Computed properties of AlAuS3 (C2/c)

AlAuS3 was derived from InAuS3 (Cc; itself made from Au2O3 by substitution) by replacing In by Y, then replacing Y by Al.

Method
We optimised the atoms and lattice with plane-wave PBE in our DFT code, keeping the symmetry. We then ran the hybrid HSE06 (VASP) on the result. For comparison we relaxed it with the machine-learned potential PET-OMAD-S.

Computing times, on virtual CPUs of a shared Intel Xeon (Granite Rapids) server
Method | k-points | One run
PBE (our DFT code) | 6×6×4 | 1.8 min on 1 CPU
r2SCAN (VASP) | 6×6×4 | not given
HSE06 (VASP) | 3×3×2 | not given
PET-OMAD-S | n/a | under 1 s on 1 CPU
One run is the wall time to compute the 10-atom cell from scratch, at fixed geometry with those k-points, plus any analysis of its bands, orbitals and charges, which differs between methods.

A machine-learned potential finds that this structure, once disturbed, distorts and gains at least 92 meV per atom. The HSE06 k-mesh misses a band edge, which was reached by a step of 0.27 eV along the PBE bands. The formation energy's elemental references include the S8 molecule. In PBE, the conduction edge lies off the points of symmetry and was only roughly located, which at times puts the electron mass 10% or more off.

Structure
The crystal is monoclinic (C2/c). Its primitive cell in POSCAR format:
AlAuS3
1.0
-5.8392 1 2.5106
5.8392 1 2.5106
0 5.1449 -4.6409
S Al Au
6 2 2
Direct
0.2143 0.469 0.0416
0.469 0.2143 0.5416
0.0766 0.8506 0.85
0.7128 0.4582 0.1584
0.4582 0.7128 0.6584
0.8506 0.0766 0.35
0.4849 0.4423 0.85
0.4423 0.4849 0.35
0.4636 0.9636 0.1
0.9636 0.4636 0.6

Al has 4 S at 2.36 to 2.41 Å; Au has 4 S at 2.39 to 2.40 Å.

Stability
At 0 K, PBE finds it unstable, with imaginary vibration at the zone centre (down to 112i cm⁻¹).

Properties
Property | Method and value
Band gap (eV) | PBE gives 0.38, HSE06 gives 1.18
Formation energy (eV/atom) | PBE gives −0.392, PET-OMAD-S gives −0.444
Volume per atom (Å³) | PBE gives 20.50, PET-OMAD-S gives 18.95
Harmonic-mean electron mass (m_e) | PBE gives 0.427
Harmonic-mean hole mass (m_e) | PBE gives 1.15

In PBE the gap is indirect; the valence edge is mainly S p; the conduction edge is mainly S p and Au d.